Relaxed structures: Pb2SnS2Te

One point defect at a time was put into Pb2SnS2Te: Sn-on-Pb antisite (site 2 of 4); Te-on-Pb antisite (site 2 of 4); S interstitial. The perfect cell has 36 atoms. Its lattice was held, and the atoms relaxed.

Pb2SnS2Te (P3m1), relaxed in HSE06 (VASP):
{"group": "P3m1", "cell": {"a": 4.308, "c": 21.111}, "sites": [["Pb", "1a", 0, 0, 0.0192], ["Pb", "1b", "1/3", "2/3", 0.1777], ["Pb", "1c", "2/3", "1/3", 0.337], ["Pb", "1c", "2/3", "1/3", 0.8275], ["S", "1a", 0, 0, 0.2594], ["S", "1b", "1/3", "2/3", 0.4194], ["S", "1c", "2/3", "1/3", 0.0998], ["S", "1c", "2/3", "1/3", 0.5697], ["Sn", "1a", 0, 0, 0.492], ["Sn", "1b", "1/3", "2/3", 0.6407], ["Te", "1a", 0, 0, 0.7329], ["Te", "1b", "1/3", "2/3", 0.9247]]}

Pb2SnS2Te (P3m1), relaxed in PBEsol (VASP):
{"group": "P3m1", "cell": {"a": 4.26, "c": 20.868}, "sites": [["Pb", "1a", 0, 0, 0.0208], ["Pb", "1b", "1/3", "2/3", 0.1787], ["Pb", "1c", "2/3", "1/3", 0.3375], ["Pb", "1c", "2/3", "1/3", 0.8276], ["S", "1a", 0, 0, 0.2597], ["S", "1b", "1/3", "2/3", 0.4195], ["S", "1c", "2/3", "1/3", 0.1003], ["S", "1c", "2/3", "1/3", 0.5684], ["Sn", "1a", 0, 0, 0.4917], ["Sn", "1b", "1/3", "2/3", 0.6393], ["Te", "1a", 0, 0, 0.7315], ["Te", "1b", "1/3", "2/3", 0.9249]]}

Pb2SnS2Te (P3m1), relaxed in r2SCAN (VASP):
{"group": "P3m1", "cell": {"a": 4.318, "c": 21.121}, "sites": [["Pb", "1a", 0, 0, 0.0197], ["Pb", "1b", "1/3", "2/3", 0.3369], ["Pb", "1b", "1/3", "2/3", 0.8272], ["Pb", "1c", "2/3", "1/3", 0.178], ["S", "1a", 0, 0, 0.2599], ["S", "1b", "1/3", "2/3", 0.1006], ["S", "1b", "1/3", "2/3", 0.5692], ["S", "1c", "2/3", "1/3", 0.4197], ["Sn", "1a", 0, 0, 0.4914], ["Sn", "1c", "2/3", "1/3", 0.6399], ["Te", "1a", 0, 0, 0.7324], ["Te", "1c", "2/3", "1/3", 0.9251]]}

A neutral Sn-on-Pb antisite (site 2 of 4) in Pb2SnS2Te (P3m1), 36-atom cell, relaxed in HSE06 (VASP) (doubtful: the cells may differ in a second way, such as a distortion that only some of them made, so their differences needn't come from the stated change):
{"group": "P31m", "cell": {"a": 7.462, "c": 21.111}, "sites": [["Pb", "1a", 0, 0, 0.3347], ["Pb", "2b", "1/3", "2/3", 0.334], ["Pb", "2b", "1/3", "2/3", 0.8259], ["Pb", "3c", 0, 0.336, 0.1752], ["Pb", "3c", 0, 0.6693, 0.0172], ["S", "1a", 0, 0, 0.0966], ["S", "1a", 0, 0, 0.5635], ["S", "2b", "1/3", "2/3", 0.1017], ["S", "2b", "1/3", "2/3", 0.5773], ["S", "3c", 0, 0.3085, 0.4185], ["S", "3c", 0, 0.6493, 0.2594], ["Sn", "1a", 0, 0, 0.8311], ["Sn", "3c", 0, 0.3589, 0.6432], ["Sn", "3c", 0, 0.6945, 0.4905], ["Te", "3c", 0, 0.3303, 0.9246], ["Te", "3c", 0, 0.6751, 0.7368]]}

A neutral Sn-on-Pb antisite (site 2 of 4) in Pb2SnS2Te (P3m1), 36-atom cell, relaxed in PBEsol (VASP):
{"group": "P31m", "cell": {"a": 7.378, "c": 20.868}, "sites": [["Pb", "1a", 0, 0, 0.3376], ["Pb", "2b", "1/3", "2/3", 0.3376], ["Pb", "2b", "1/3", "2/3", 0.8275], ["Pb", "3c", 0, 0.3326, 0.1783], ["Pb", "3c", 0, 0.6646, 0.0197], ["S", "1a", 0, 0, 0.099], ["S", "1a", 0, 0, 0.5694], ["S", "2b", "1/3", "2/3", 0.0999], ["S", "2b", "1/3", "2/3", 0.5689], ["S", "3c", 0, 0.3329, 0.4197], ["S", "3c", 0, 0.6663, 0.2595], ["Sn", "1a", 0, 0, 0.8274], ["Sn", "3c", 0, 0.3356, 0.6403], ["Sn", "3c", 0, 0.6677, 0.4922], ["Te", "3c", 0, 0.3285, 0.9234], ["Te", "3c", 0, 0.6714, 0.733]]}

A neutral Sn-on-Pb antisite (site 2 of 4) in Pb2SnS2Te (P3m1), 36-atom cell, relaxed in r2SCAN (VASP) (doubtful: the cells may differ in a second way, such as a distortion that only some of them made, so their differences needn't come from the stated change):
{"group": "P31m", "cell": {"a": 7.478, "c": 21.121}, "sites": [["Pb", "1a", 0, 0, 0.3336], ["Pb", "2b", "1/3", "2/3", 0.3343], ["Pb", "2b", "1/3", "2/3", 0.8263], ["Pb", "3c", 0, 0.3321, 0.0173], ["Pb", "3c", 0, 0.6652, 0.1754], ["S", "1a", 0, 0, 0.0981], ["S", "1a", 0, 0, 0.5641], ["S", "2b", "1/3", "2/3", 0.1025], ["S", "2b", "1/3", "2/3", 0.5767], ["S", "3c", 0, 0.3497, 0.2603], ["S", "3c", 0, 0.6912, 0.4191], ["Sn", "1a", 0, 0, 0.8284], ["Sn", "3c", 0, 0.3063, 0.49], ["Sn", "3c", 0, 0.643, 0.642], ["Te", "3c", 0, 0.3259, 0.7363], ["Te", "3c", 0, 0.6703, 0.925]]}

A neutral Te-on-Pb antisite (site 2 of 4) in Pb2SnS2Te (P3m1), 36-atom cell, relaxed in HSE06 (VASP):
36
Lattice="6.4625 -3.7311 0 0 -7.4623 0 0 0 -21.111" pbc="T T T"
Te 4.16 -2.564 -19.781
Te 6.417 -6.318 -19.448
Te 2.037 -6.194 -19.448
Pb 2.178 -8.695 -17.64
Pb 4.322 -4.946 -17.64
Te 6.356 -8.758 -17.321
Te 4.534 -7.426 -15.586
Te 0.136 -7.271 -15.586
Te 2.4 -3.58 -15.267
Sn 2.211 -6.016 -13.571
Sn 0.196 -2.526 -13.571
Sn 4.309 -9.94 -13.366
S 0.426 -4.719 -12.145
S 4.216 -4.765 -11.855
S 2.282 -1.415 -11.855
Sn 2.193 -3.7 -10.376
Sn 4.142 -7.57 -10.305
Sn 6.278 -3.807 -10.305
S 4.454 -9.857 -8.815
S 2.323 -6.454 -8.783
S 6.335 -5.941 -8.783
Pb 6.402 -8.731 -7.051
Pb 4.207 -5.071 -7.086
Pb 2.013 -1.27 -7.086
S 4.365 -7.453 -5.501
S 0.028 -7.404 -5.501
S 2.035 -3.79 -5.356
Pb 6.382 -6.328 -3.748
Pb 2.011 -6.219 -3.748
Pb 4.194 -2.544 -3.74
S 6.303 -8.789 -2.158
S 4.26 -4.958 -2.113
S 2.137 -1.281 -2.113
Pb 2.098 -3.755 -0.488
Pb 4.18 -7.503 -0.438
Pb 6.355 -3.808 -0.438

A neutral Te-on-Pb antisite (site 2 of 4) in Pb2SnS2Te (P3m1), 36-atom cell, relaxed in PBEsol (VASP):
36
Lattice="6.3895 -3.689 0 0 -7.378 0 0 0 -20.868" pbc="T T T"
Te 4.117 -2.532 -19.482
Te 6.315 -6.291 -19.181
Te 1.961 -6.128 -19.181
Pb 4.231 -4.858 -17.298
Pb 2.16 -1.271 -17.298
Te 6.34 -8.627 -17.189
Te 4.388 -7.359 -15.331
Te 0.073 -7.262 -15.331
Te 2.295 -3.585 -15.095
Sn 4.289 -9.811 -13.287
Sn 2.184 -6.054 -13.324
Sn 0.101 -2.445 -13.324
S 0.243 -4.769 -11.892
S 2.179 -8.576 -11.808
S 4.304 -4.878 -11.808
Sn 2.161 -3.662 -10.251
Sn 4.195 -7.37 -10.227
Sn 6.356 -3.735 -10.227
S 4.333 -9.786 -8.731
S 2.185 -6.177 -8.747
S 6.385 -6.073 -8.747
Pb 6.359 -8.616 -7.03
Pb 4.222 -4.924 -7.032
Pb 2.098 -1.246 -7.032
S 4.242 -7.376 -5.424
S 2.082 -3.708 -5.419
S 6.375 -3.691 -5.424
Pb 2.073 -6.169 -3.736
Pb 6.335 -6.173 -3.736
Pb 4.189 -2.491 -3.732
S 6.239 -8.686 -2.091
S 4.204 -4.954 -2.12
S 2.063 -1.247 -2.12
Pb 2.064 -3.718 -0.471
Pb 4.175 -7.43 -0.44
Pb 6.294 -3.722 -0.44

A neutral Te-on-Pb antisite (site 2 of 4) in Pb2SnS2Te (P3m1), 36-atom cell, relaxed in r2SCAN (VASP):
36
Lattice="6.4765 -3.7392 0 0 -7.4784 0 0 0 -21.1205" pbc="T T T"
Te 4.163 -2.573 -19.801
Te 6.425 -6.33 -19.459
Te 2.04 -6.214 -19.459
Pb 2.192 -8.714 -17.621
Pb 4.336 -4.948 -17.621
Te 6.387 -8.767 -17.346
Te 4.532 -7.432 -15.579
Te 0.139 -7.302 -15.579
Te 2.408 -3.586 -15.256
Sn 2.23 -6.027 -13.554
Sn 0.205 -2.52 -13.554
Sn 4.332 -9.954 -13.36
S 0.432 -4.727 -12.127
S 4.215 -4.768 -11.854
S 2.288 -1.431 -11.854
Sn 2.199 -3.707 -10.358
Sn 4.158 -7.579 -10.306
Sn 6.302 -3.813 -10.306
S 4.469 -9.875 -8.824
S 2.315 -6.473 -8.795
S 6.338 -5.962 -8.795
Pb 6.424 -8.746 -7.066
Pb 4.206 -5.076 -7.088
Pb 2.017 -1.284 -7.088
S 4.362 -7.474 -5.512
S 0.017 -7.428 -5.512
S 2.042 -3.797 -5.374
Pb 6.391 -6.327 -3.759
Pb 2.026 -6.245 -3.759
Pb 4.199 -2.552 -3.762
S 6.315 -8.808 -2.169
S 4.261 -4.974 -2.134
S 2.133 -1.287 -2.134
Pb 4.199 -7.526 -0.451
Pb 2.09 -3.77 -0.502
Pb 6.368 -3.805 -0.451

A neutral S interstitial in Pb2SnS2Te (P3m1), 36-atom cell, relaxed in HSE06 (VASP):
37
Lattice="6.4625 -3.7311 0 0 -7.4623 0 0 0 -21.111" pbc="T T T"
Te 4.416 -9.872 -19.817
Te 2.186 -6.354 -19.817
Te 6.348 -6.182 -19.817
Pb 0.143 -5.039 -17.809
Pb 4.298 -4.837 -17.809
Pb 2.046 -1.34 -17.809
S 4.317 -7.469 -16.802
Te 0.008 -0.007 -15.953
Te 2.163 -3.738 -15.181
Te 4.317 -7.469 -14.434
Sn 1.746 -6.103 -13.336
Sn 4.419 -2.917 -13.336
Sn 0.323 -2.195 -13.336
S 3.706 -5.222 -11.804
S 0.106 -4.333 -11.804
S 2.676 -1.66 -11.804
Sn 4.317 -7.469 -10.277
Sn 2.163 -3.738 -10.198
Sn 0.008 -0.007 -10.245
S 4.642 -10.007 -8.807
S 1.956 -6.482 -8.807
S 6.352 -5.919 -8.807
Pb 0.035 -5.027 -7.131
Pb 4.342 -4.937 -7.131
Pb 2.111 -1.252 -7.131
S 4.317 -7.469 -5.583
S 0.008 -0.007 -5.603
S 2.163 -3.738 -5.418
Pb 2.2 -6.187 -3.88
Pb 0.023 -2.546 -3.88
Pb 4.265 -2.481 -3.88
S 0.07 -4.944 -2.278
S 4.253 -4.948 -2.278
S 2.165 -1.323 -2.278
Pb 4.317 -7.469 -0.7
Pb 0.008 -0.007 -0.656
Pb 2.163 -3.738 -0.616

A neutral S interstitial in Pb2SnS2Te (P3m1), 36-atom cell, relaxed in PBEsol (VASP):
37
Lattice="6.3895 -3.689 0 0 -7.378 0 0 0 -20.868" pbc="T T T"
Te 4.353 -9.75 -19.574
Te 2.178 -6.277 -19.574
Te 6.273 -6.129 -19.574
Pb 0.207 -4.955 -17.554
Pb 4.194 -4.74 -17.554
Pb 2.014 -1.394 -17.554
S 4.268 -7.385 -16.659
Te 0.008 -0.007 -15.68
Te 2.138 -3.696 -15.013
Te 4.268 -7.385 -14.269
Sn 1.722 -6.087 -13.15
Sn 4.417 -2.861 -13.15
Sn 0.276 -2.14 -13.15
S 3.755 -5.159 -11.676
S 0.063 -4.365 -11.676
S 2.596 -1.565 -11.676
Sn 0.008 -0.007 -10.188
Sn 4.268 -7.385 -10.137
Sn 2.138 -3.696 -10.068
S 4.525 -9.907 -8.721
S 1.955 -6.346 -8.721
S 6.324 -5.902 -8.721
Pb 0.032 -4.923 -7.065
Pb 4.254 -4.906 -7.065
Pb 2.128 -1.259 -7.065
S 4.268 -7.385 -5.515
S 0.008 -0.007 -5.544
S 2.138 -3.696 -5.42
Pb 2.152 -6.149 -3.851
Pb 0.007 -2.481 -3.851
Pb 4.255 -2.458 -3.851
S 0.05 -4.905 -2.269
S 4.229 -4.9 -2.269
S 2.135 -1.283 -2.269
Pb 4.268 -7.385 -0.728
Pb 0.008 -0.007 -0.659
Pb 2.138 -3.696 -0.58

A neutral S interstitial in Pb2SnS2Te (P3m1), 36-atom cell, relaxed in r2SCAN (VASP):
37
Lattice="6.4765 -3.7392 0 0 -7.4784 0 0 0 -21.1205" pbc="T T T"
Te 4.422 -9.899 -19.841
Te 2.188 -6.362 -19.841
Te 6.368 -6.196 -19.841
Pb 0.148 -5.045 -17.821
Pb 4.301 -4.846 -17.821
Pb 2.052 -1.349 -17.821
S 4.326 -7.486 -16.809
Te 0.008 -0.007 -15.965
Te 2.167 -3.746 -15.197
Te 4.326 -7.486 -14.429
Sn 1.75 -6.103 -13.331
Sn 4.417 -2.93 -13.331
Sn 0.335 -2.206 -13.331
S 3.706 -5.225 -11.787
S 0.117 -4.34 -11.787
S 2.678 -1.674 -11.787
Sn 4.326 -7.486 -10.265
Sn 2.167 -3.746 -10.17
Sn 0.008 -0.007 -10.24
S 4.656 -10.017 -8.802
S 1.969 -6.506 -8.802
S 6.354 -5.934 -8.802
Pb 0.047 -5.018 -7.129
Pb 4.329 -4.947 -7.129
Pb 2.126 -1.274 -7.129
S 4.326 -7.486 -5.597
S 0.008 -0.007 -5.605
S 2.167 -3.746 -5.424
Pb 2.196 -6.215 -3.89
Pb 0.015 -2.537 -3.89
Pb 4.291 -2.487 -3.89
S 0.065 -4.955 -2.297
S 4.265 -4.963 -2.297
S 2.172 -1.321 -2.297
Pb 4.326 -7.486 -0.717
Pb 0.008 -0.007 -0.681
Pb 2.167 -3.746 -0.625
